Ta2WMo6 (C2/m)

The starting structure is a calculated one from the Alexandria database (agm005633769).

How was it computed?
r2SCAN: meta-GGA DFT (our DFT code), gave the structure
HSE06: hybrid DFT (our DFT code), at the r2SCAN geometry
PBEsol: plane-wave DFT (our DFT code), relaxed for itself
PET-OMAD-S: machine-learned potential, relaxed for itself

Computing times, on virtual CPUs of a shared AMD EPYC server
Method | k-points | One run
r2SCAN (our DFT code) | 7×7×6 | 95 s on 1 CPU
r2SCAN (VASP) | 7×7×6 | not given
PBEsol (our DFT code) | 7×7×6 | 61 s on 1 CPU
OFR2 (VASP) | 7×7×6 | not given
r2SCAN-L (VASP) | 7×7×6 | not given
r2SCAN+SOC (our DFT code) | 7×7×6 | 2.2 min on 2 CPUs
HSE06 (our DFT code) | 7×7×6 | 86 s on 8 CPUs
PET-OMAD-S | n/a | under 1 s on 1 CPU
One run is the wall time to compute the 9-atom cell from scratch, at fixed geometry with those k-points, plus any analysis of its bands, orbitals and charges, which differs between methods.

HSE06 tends to make a metal's bands too wide and its moments too large, so a GGA is often nearer to measurement. The density of states is a broadened average over interpolated bands, and can be 20% or more from the value at the Fermi level itself.

Where are the atoms?
The crystal is monoclinic (C2/m). Its primitive cell in POSCAR format:
Ta2WMo6
1.0
6.5706 -2.2461 -0.0029
6.5706 2.2461 -0.0029
-1.9251 0 4.9151
Mo Ta W
6 2 1
Direct
0.2227 0.2227 0.117
0.7773 0.7773 0.883
0.3338 0.3338 0.6711
0.6662 0.6662 0.3289
0.4456 0.4456 0.222
0.5544 0.5544 0.778
0.1131 0.1131 0.5595
0.8869 0.8869 0.4405
0 0 0

What does the calculation predict?
Property | r2SCAN | HSE06 | PBEsol | PET-OMAD-S
Formation energy (eV/atom) | −0.099 | n/a | −0.096 | −0.082
Volume per atom (Å³) | 16.12 | n/a | 15.81 | 15.82
Bulk modulus (GPa) | n/a | n/a | 271 | 247
Density of states at E_F (states/eV per atom) | 0.47 | 0.38 | 0.50 | n/a
Shear modulus (GPa) | n/a | n/a | 122 | 88
Debye temperature from elasticity (K) | n/a | n/a | 404 | 346
Highest phonon at Γ (cm⁻¹) | n/a | n/a | 261 | 250

It has no band gap in r2SCAN. It has none in HSE06 either.

What is known of its stability?
At 0 K, PBEsol finds no imaginary vibration at the zone centre.